Relaxed structures: CaPdIn5

One point defect at a time was put into CaPdIn5: Ca vacancy; In-on-Ca antisite; In vacancy (12-fold site). The perfect cell has 28 atoms. Its lattice was held, and the atoms relaxed.

CaPdIn5 (P4/mmm), relaxed in r2SCAN:
{"group": "P4/mmm", "cell": {"a": 4.704, "c": 7.527}, "sites": [["Ca", "1a", 0, 0, 0], ["In", "1c", 0.5, 0.5, 0], ["In", "4i", 0, 0.5, 0.2983], ["Pd", "1b", 0, 0, 0.5]]}

CaPdIn5 (P4/mmm), relaxed in PBEsol:
{"group": "P4/mmm", "cell": {"a": 4.663, "c": 7.458}, "sites": [["Ca", "1a", 0, 0, 0], ["In", "1c", 0.5, 0.5, 0], ["In", "4i", 0, 0.5, 0.2972], ["Pd", "1b", 0, 0, 0.5]]}

A neutral Ca vacancy in CaPdIn5 (P4/mmm), 28-atom cell, relaxed in r2SCAN:
{"group": "I4/mmm", "cell": {"a": 9.407, "c": 15.055}, "sites": [["Ca", "2b", 0, 0, 0.5], ["Ca", "4c", 0, 0.5, 0], ["In", "8h", 0.2434, 0.2434, 0], ["In", "16n", 0, 0.2418, 0.1452], ["In", "16n", 0, 0.253, 0.3498], ["Pd", "4d", 0, 0.5, 0.25], ["Pd", "4e", 0, 0, 0.2543]]}

A neutral Ca vacancy in CaPdIn5 (P4/mmm), 28-atom cell, relaxed in PBEsol:
{"group": "I4/mmm", "cell": {"a": 9.327, "c": 14.916}, "sites": [["Ca", "2b", 0, 0, 0.5], ["Ca", "4c", 0, 0.5, 0], ["In", "8h", 0.2441, 0.2441, 0], ["In", "16n", 0, 0.2425, 0.1452], ["In", "16n", 0, 0.2527, 0.3506], ["Pd", "4d", 0, 0.5, 0.25], ["Pd", "4e", 0, 0, 0.2541]]}

A neutral In-on-Ca antisite in CaPdIn5 (P4/mmm), 28-atom cell, relaxed in r2SCAN:
{"group": "I4/mmm", "cell": {"a": 9.407, "c": 15.055}, "sites": [["Ca", "2b", 0, 0, 0.5], ["Ca", "4c", 0, 0.5, 0], ["In", "2a", 0, 0, 0], ["In", "8h", 0.2495, 0.2495, 0], ["In", "16n", 0, 0.2464, 0.1495], ["In", "16n", 0, 0.252, 0.3519], ["Pd", "4d", 0, 0.5, 0.25], ["Pd", "4e", 0, 0, 0.2562]]}

A neutral In-on-Ca antisite in CaPdIn5 (P4/mmm), 28-atom cell, relaxed in PBEsol:
{"group": "I4/mmm", "cell": {"a": 9.327, "c": 14.916}, "sites": [["Ca", "2b", 0, 0, 0.5], ["Ca", "4c", 0, 0.5, 0], ["In", "2a", 0, 0, 0], ["In", "8h", 0.2499, 0.2499, 0], ["In", "16n", 0, 0.247, 0.1491], ["In", "16n", 0, 0.2517, 0.3524], ["Pd", "4d", 0, 0.5, 0.25], ["Pd", "4e", 0, 0, 0.2554]]}

A neutral In vacancy (12-fold site) in CaPdIn5 (P4/mmm), 28-atom cell, relaxed in r2SCAN:
{"group": "I4/mmm", "cell": {"a": 9.407, "c": 15.055}, "sites": [["Ca", "8h", 0.2488, 0.2488, 0], ["In", "2b", 0, 0, 0.5], ["In", "4c", 0, 0.5, 0], ["In", "16n", 0, 0.2402, 0.1486], ["In", "16n", 0, 0.2522, 0.35], ["Pd", "8f", 0.25, 0.25, 0.25]]}

A neutral In vacancy (12-fold site) in CaPdIn5 (P4/mmm), 28-atom cell, relaxed in PBEsol:
{"group": "I4/mmm", "cell": {"a": 9.327, "c": 14.916}, "sites": [["Ca", "8h", 0.2495, 0.2495, 0], ["In", "2b", 0, 0, 0.5], ["In", "4c", 0, 0.5, 0], ["In", "16n", 0, 0.2405, 0.1476], ["In", "16n", 0, 0.2521, 0.3503], ["Pd", "8f", 0.25, 0.25, 0.25]]}
